Relaxed structures: Ba2Pt5Ga4

In Ba2Pt5Ga4, one Ga atom in 12 was replaced by Al or Si. All runs used one cell of 33 atoms, in which the atoms and the lattice relaxed.

Ba2Pt5Ga4 (Fmmm), relaxed in HSEsol:
{"group": "Fmmm", "cell": {"a": 5.71, "b": 10.081, "c": 15.288}, "sites": [["Ba", "8i", 0, 0, 0.3691], ["Ga", "16m", 0, 0.1651, 0.1269], ["Pt", "4a", 0, 0, 0], ["Pt", "8e", 0.25, 0.25, 0], ["Pt", "8f", 0.25, 0.25, 0.25]]}

Al substituting for Ga in Ba2Pt5Ga4 (Fmmm), 1 in 12, relaxed in r2SCAN:
33
Lattice="0 -5.1408 -7.6335 0 -5.1579 7.6445 -8.6633 -5.1494 0.0055" pbc="T T T"
Pt -7.222 -7.719 -3.804
Pt -4.329 -7.719 -3.804
Pt -1.433 -7.723 -3.814
Ba -2.888 -10.295 -2.004
Ba -5.776 -5.154 -2.006
Ba 0 -5.146 -2.01
Ga -8.658 -13.749 -1.916
Ga -5.776 -11.997 -1.919
Ga -5.776 -8.616 -1.932
Ga -2.877 -6.846 -1.93
Ga -2.893 -3.45 -1.927
Ga -0.011 -1.697 -1.936
Pt -7.22 -12.859 0.012
Pt -4.331 -12.859 0.012
Pt -7.213 -7.732 0.001
Pt -4.338 -7.732 0.001
Pt -1.45 -7.732 0.006
Pt -8.658 -5.153 0.009
Pt -2.893 -5.153 0.009
Pt -1.438 -2.582 0.001
Pt -5.776 -10.283 0.057
Ga -8.66 -13.74 1.945
Al -5.776 -8.547 1.918
Ga -8.64 -6.87 1.938
Ga -2.911 -6.87 1.938
Ga -2.891 -3.441 1.934
Ga -5.776 -11.98 1.962
Ba -2.864 -10.314 2.03
Ba -0.024 -5.164 2.024
Ba -5.776 -5.12 2.027
Pt -7.204 -7.747 3.815
Pt -4.347 -7.747 3.815
Pt -1.455 -7.731 3.825

Al substituting for Ga in Ba2Pt5Ga4 (Fmmm), 1 in 12, relaxed in PBEsol:
33
Lattice="0 -5.0374 -7.67 0 -5.054 7.681 -8.5705 -5.0457 0.0055" pbc="T T T"
Pt -7.144 -7.564 -3.824
Pt -4.283 -7.564 -3.824
Pt -1.418 -7.567 -3.832
Ba -2.857 -10.088 -1.993
Ba -5.714 -5.049 -1.997
Ba 0 -5.043 -1.999
Ga -0.009 -1.65 -1.954
Ga -8.566 -13.486 -1.935
Ga -5.714 -11.745 -1.937
Ga -5.714 -8.454 -1.95
Ga -2.847 -6.696 -1.948
Ga -2.861 -3.394 -1.946
Pt -7.143 -12.603 0.013
Pt -4.285 -12.603 0.013
Pt -5.714 -10.081 0.045
Pt -7.136 -7.574 0.003
Pt -4.291 -7.574 0.003
Pt -1.433 -7.574 0.007
Pt -8.566 -5.048 0.009
Pt -2.861 -5.048 0.009
Pt -1.424 -2.528 0.001
Al -5.714 -8.395 1.94
Ga -8.568 -13.478 1.965
Ga -5.714 -11.723 1.98
Ba -2.834 -10.105 2.017
Ga -8.549 -6.716 1.957
Ga -2.878 -6.716 1.957
Ba -0.023 -5.06 2.011
Ba -5.714 -5.017 2.015
Ga -2.859 -3.386 1.954
Pt -7.129 -7.59 3.835
Pt -4.298 -7.59 3.835
Pt -1.438 -7.575 3.843

Al substituting for Ga in Ba2Pt5Ga4 (Fmmm), 1 in 12, relaxed in HSE06:
33
Lattice="0 -5.0997 -7.6895 0 -5.1193 7.7024 -8.6511 -5.1095 0.0065" pbc="T T T"
Pt -7.211 -7.66 -3.832
Pt -4.324 -7.66 -3.832
Pt -1.432 -7.662 -3.841
Ba -2.884 -10.216 -2.006
Ba -5.767 -5.113 -2.012
Ba 0 -5.106 -2.013
Ga -8.646 -13.639 -1.932
Ga -5.767 -11.912 -1.934
Ga -5.767 -8.542 -1.943
Ga -2.875 -6.799 -1.943
Ga -2.889 -3.42 -1.945
Ga -0.009 -1.689 -1.949
Pt -7.21 -12.762 0.014
Pt -4.325 -12.762 0.014
Pt -7.202 -7.67 0.01
Pt -4.333 -7.67 0.01
Pt -1.447 -7.67 0.008
Pt -8.646 -5.112 0.01
Pt -2.888 -5.112 0.01
Pt -1.436 -2.561 0.001
Pt -5.767 -10.206 0.053
Al -5.767 -8.482 1.937
Ga -8.649 -13.631 1.964
Ga -5.767 -11.893 1.977
Ba -2.866 -10.231 2.036
Ga -8.633 -6.815 1.956
Ga -2.901 -6.815 1.956
Ba -5.767 -5.084 2.032
Ba -0.018 -5.121 2.029
Ga -2.886 -3.412 1.951
Pt -7.194 -7.687 3.841
Pt -4.34 -7.687 3.841
Pt -1.451 -7.672 3.855

Al substituting for Ga in Ba2Pt5Ga4 (Fmmm), 1 in 12, relaxed in HSEsol:
33
Lattice="0 -5.0347 -7.6283 0 -5.0527 7.6402 -8.5684 -5.0437 0.006" pbc="T T T"
Pt -7.142 -7.561 -3.802
Pt -4.283 -7.561 -3.802
Pt -1.419 -7.564 -3.814
Ba -2.857 -10.084 -1.983
Ba -5.712 -5.047 -1.987
Ba 0.001 -5.041 -1.989
Ga -8.566 -13.472 -1.92
Ga -5.712 -11.75 -1.921
Ga -5.712 -8.441 -1.933
Ga -2.845 -6.702 -1.932
Ga -2.858 -3.385 -1.932
Ga -0.011 -1.658 -1.938
Pt -7.141 -12.599 0.011
Pt -4.283 -12.599 0.011
Pt -5.712 -10.077 0.049
Pt -7.134 -7.571 0.002
Pt -4.291 -7.571 0.002
Pt -1.433 -7.571 0.008
Pt -8.564 -5.046 0.015
Pt -2.86 -5.046 0.015
Pt -1.423 -2.527 0.002
Al -5.712 -8.38 1.926
Ga -8.547 -6.723 1.943
Ga -2.878 -6.723 1.943
Ga -2.86 -3.374 1.938
Ga -8.565 -13.461 1.95
Ga -5.712 -11.733 1.963
Ba -2.836 -10.1 2.01
Ba -0.02 -5.056 2.004
Ba -5.712 -5.016 2.008
Pt -7.128 -7.585 3.816
Pt -4.296 -7.585 3.816
Pt -1.437 -7.573 3.821

Si substituting for Ga in Ba2Pt5Ga4 (Fmmm), 1 in 12, relaxed in r2SCAN:
33
Lattice="0 -5.152 -7.605 0 -5.1834 7.6252 -8.6451 -5.1677 0.0101" pbc="T T T"
Pt -7.201 -7.754 -3.785
Pt -4.326 -7.754 -3.785
Pt -1.438 -7.744 -3.765
Ba -2.879 -10.339 -1.993
Ba -5.763 -5.177 -1.992
Ba -0.002 -5.171 -2.003
Ga -8.608 -13.791 -1.929
Ga -5.763 -12.061 -1.925
Ga -5.763 -8.609 -1.862
Ga -8.622 -6.886 -1.897
Ga -2.904 -6.886 -1.897
Ga -2.918 -3.456 -1.949
Pt -7.206 -12.916 0.015
Pt -0.008 -10.325 0.004
Pt -1.433 -7.749 -0.013
Pt -2.874 -5.157 -0.006
Pt -1.449 -2.581 -0.023
Pt -5.763 -10.322 0.118
Pt -7.203 -7.733 0.108
Pt -4.323 -7.733 0.108
Si -5.763 -8.581 1.866
Ga -0.017 -8.622 1.942
Ga -2.865 -3.455 1.932
Ga -0.069 -1.672 1.941
Ga -5.763 -12.099 1.952
Ba -8.621 -10.334 2.043
Ba -2.905 -10.334 2.043
Ga -2.813 -6.84 1.951
Ba -5.763 -5.157 2.03
Pt -7.162 -7.818 3.711
Pt -4.365 -7.818 3.711
Pt -1.444 -7.76 3.85
Pt -4.321 -7.764 7.62

Si substituting for Ga in Ba2Pt5Ga4 (Fmmm), 1 in 12, relaxed in PBEsol:
33
Lattice="0 -5.0378 -7.645 0 -5.0746 7.6695 -8.5524 -5.0562 0.0122" pbc="T T T"
Pt -7.125 -7.587 -3.8
Pt -4.278 -7.587 -3.8
Pt -1.419 -7.579 -3.789
Ba -2.847 -10.116 -1.98
Ba -5.702 -5.065 -1.977
Ba -0.004 -5.059 -1.992
Ga -2.884 -3.393 -1.963
Ga -8.519 -13.505 -1.939
Ga -5.702 -11.784 -1.941
Ga -5.702 -8.443 -1.884
Ga -8.536 -6.725 -1.915
Ga -2.867 -6.725 -1.915
Pt -7.129 -12.632 0.021
Pt -4.275 -12.632 0.021
Pt -0.003 -10.102 0.012
Pt -1.419 -7.582 -0.002
Pt -2.848 -5.046 0
Pt -1.431 -2.526 -0.015
Pt -5.702 -10.102 0.106
Pt -7.127 -7.57 0.1
Pt -4.276 -7.57 0.1
Si -5.702 -8.403 1.889
Ga -5.702 -11.819 1.981
Ba -8.53 -10.111 2.036
Ba -2.873 -10.111 2.036
Ga -0.011 -8.449 1.966
Ga -2.793 -6.679 1.975
Ba -5.702 -5.043 2.023
Ga -2.84 -3.393 1.953
Ga -0.058 -1.623 1.962
Pt -7.088 -7.654 3.743
Pt -4.315 -7.654 3.743
Pt -1.431 -7.597 3.868

Si substituting for Ga in Ba2Pt5Ga4 (Fmmm), 1 in 12, relaxed in HSE06:
33
Lattice="0 -5.1083 -7.6653 0 -5.1384 7.685 -8.6336 -5.1234 0.0098" pbc="T T T"
Pt -7.193 -7.681 -3.823
Pt -4.318 -7.681 -3.823
Pt -1.435 -7.68 -3.779
Ba -2.873 -10.252 -2.004
Ba -5.756 -5.131 -1.992
Ba -0.005 -5.128 -2.014
Ga -2.927 -3.426 -1.963
Ga -8.585 -13.672 -1.943
Ga -5.756 -11.973 -1.945
Ga -5.756 -8.519 -1.881
Ga -8.596 -6.828 -1.91
Ga -2.916 -6.828 -1.91
Pt -7.196 -12.8 0.023
Pt -4.316 -12.8 0.023
Pt -0.003 -10.236 0.014
Pt -1.43 -7.681 -0.033
Pt -2.875 -5.112 0.004
Pt -1.448 -2.557 -0.042
Pt -5.756 -10.229 0.098
Pt -7.192 -7.669 0.122
Pt -4.32 -7.669 0.122
Si -5.756 -8.515 1.88
Ga -2.851 -3.413 1.947
Ga -5.756 -11.986 1.968
Ba -8.607 -10.244 2.046
Ba -2.904 -10.244 2.046
Ga -0.027 -8.536 1.957
Ga -2.795 -6.797 1.965
Ba -5.756 -5.114 2.044
Ga -0.083 -1.673 1.955
Pt -7.152 -7.762 3.727
Pt -4.36 -7.762 3.727
Pt -1.443 -7.695 3.896

Si substituting for Ga in Ba2Pt5Ga4 (Fmmm), 1 in 12, relaxed in HSEsol:
33
Lattice="0 -5.0407 -7.6073 0 -5.0702 7.6267 -8.55 -5.0554 0.0097" pbc="T T T"
Pt -7.124 -7.579 -3.795
Pt -4.276 -7.579 -3.795
Pt -1.42 -7.579 -3.751
Ba -2.845 -10.115 -1.982
Ba -5.7 -5.062 -1.969
Ba -0.005 -5.059 -1.992
Ga -8.501 -13.497 -1.928
Ga -5.7 -11.807 -1.931
Ga -5.7 -8.412 -1.874
Ga -8.514 -6.73 -1.9
Ga -2.886 -6.73 -1.9
Ga -2.899 -3.386 -1.947
Pt -7.126 -12.629 0.026
Pt -4.274 -12.629 0.026
Pt -0.001 -10.101 0.015
Pt -1.418 -7.579 -0.03
Pt -2.849 -5.045 0.005
Pt -1.432 -2.524 -0.04
Pt -5.7 -10.096 0.083
Pt -7.123 -7.57 0.113
Pt -4.277 -7.57 0.113
Si -5.7 -8.41 1.872
Ga -0.027 -8.429 1.945
Ga -2.823 -3.373 1.935
Ga -0.076 -1.647 1.943
Ga -5.7 -11.814 1.957
Ba -8.529 -10.11 2.022
Ba -2.871 -10.11 2.022
Ga -2.774 -6.702 1.953
Ba -5.7 -5.043 2.02
Pt -7.085 -7.658 3.708
Pt -4.315 -7.658 3.708
Pt -1.43 -7.594 3.866
